In2Ga3AlSb5As (Cm)

In2Ga3AlSb5As was built from In2Ga3AlAs6 (Cm; itself made from InAs by substitution) by replacing 83.3% of the As by Sb in an ordered pattern.

We optimised the atoms and lattice with plane-wave PBEsol, keeping the symmetry. We then ran r2SCAN+D4 on the result. For comparison we relaxed it with the machine-learned potential PET-OMat-S.

Computing times, on virtual CPUs of a shared Intel Xeon (Granite Rapids) server
Method | k-points | One run
PBEsol | 6×6×3 | 4 min on 2 CPUs
r2SCAN+D4 | 6×6×3 | 4.8 min on 2 CPUs
HSE06 | 4×4×2 | 22 min on 4 CPUs
PET-OMat-S | n/a | under 1 s on 1 CPU
One run is the wall time to compute the 12-atom cell from scratch, at fixed geometry with those k-points, plus any analysis of its bands, orbitals and charges, which differs between methods.

Monoclinic, Cm (No. 8), with a = 16.260 Å, b = 4.355 Å, c = 10.403 Å, β = 105.9°
Al 2a (0.7250, 0, 0.9422)
Ga 2a (0.3900, 0, 0.2711), 2a (0.0462, 0, 0.6229), 2a (0.4461, 0, 0.8773)
Sb 2a (0.2706, 0, 0.3984), 2a (0.9807, 0, 0.3574), 2a (0.6447, 0, 0.6823), 2a (0.5966, 0, 0.0552), 2a (0.3237, 0, 0.0065)
As 2a (0.9344, 0, 0.7466)
In 2a (0.1075, 0, 0.2241), 2a (0.7834, 0, 0.5669)

Al has 4 Sb at 2.66 to 2.68 Å.

At 0 K, PET-OMat-S finds no imaginary vibration in a supercell of 24 atoms. Its PBEsol energy of mixing from In2Ga3AlAs6 and In2Ga3AlSb6 in the Cm structure is +14 meV/atom.

Property | Method and value
Band gap (eV) | PBEsol gives 0.00, r2SCAN+D4 gives 0.15
Formation energy (eV/atom) | PBEsol gives −0.096, PET-OMat-S gives −0.131
Volume per atom (Å³) | PBEsol gives 29.51, PET-OMat-S gives 31.07
Bulk modulus (GPa) | PET-OMat-S gives 43

It has no band gap in PBEsol.